Computed properties of Hf4CNS2 (P312)

Hf4CNS2 was built from Hf4CNS2 (P-3m1; itself made from Nb2SC by substitution) by rearranging the C and N atoms into a pattern of space group P312.

Structure relaxed by PBE in the program VASP. Relaxed separately: the machine-learned potential MACE-MPA-0.

Computing times, on virtual CPUs of a shared server
Method | k-points | One run
PBE (VASP) | 7×7×3 | 3.3 min on 6 CPUs
MACE-MPA-0 | n/a | under 1 s on 1 CPU
One run is the wall time to compute the 24-atom cell from scratch, at fixed geometry with those k-points, plus any analysis of its bands, orbitals and charges, which differs between methods.

The density of states is a broadened average over interpolated bands, and can be 20% or more from the value at the Fermi level itself. The orbitals' densities at the program's own Fermi level add up to more than the PBE density of states. Two such values in three are over 10% too low, and some by half. The formation energy's elemental references include diamond-cubic C and the S8 molecule. The k-mesh alone can make changes of about 3% in the density of states, so its trend here is hardly resolved.

data_Hf4CNS2
_symmetry_space_group_name_H-M 'P312'
_symmetry_Int_Tables_number 149
_cell_length_a 5.819
_cell_length_b 5.819
_cell_length_c 11.992
_cell_angle_alpha 90
_cell_angle_beta 90
_cell_angle_gamma 120
loop_
_atom_site_label
_atom_site_fract_x
_atom_site_fract_y
_atom_site_fract_z
C1 0 0 0
C2 0.6667 0.3333 0
N1 0.3333 0.6667 0
C3 0 0 0.5
N2 0.6667 0.3333 0.5
N3 0.3333 0.6667 0.5
S1 0.333 0.0003 0.2514
Hf1 0.3334 0.3326 0.0999
Hf2 0.0004 0.3327 0.5986

At 0 K, MACE-MPA-0 finds no imaginary vibration at the zone centre.

Formation energy (eV/atom): PBE gives −1.457, MACE-MPA-0 gives −1.478
Volume per atom (Å³): PBE gives 14.65, MACE-MPA-0 gives 14.71
Bulk modulus (GPa): MACE-MPA-0 gives 171
Density of states within 0.4 eV of E_F (states/eV per atom): PBE gives 0.33

It has no band gap in PBE, and the states at the Fermi level are mainly Hf d.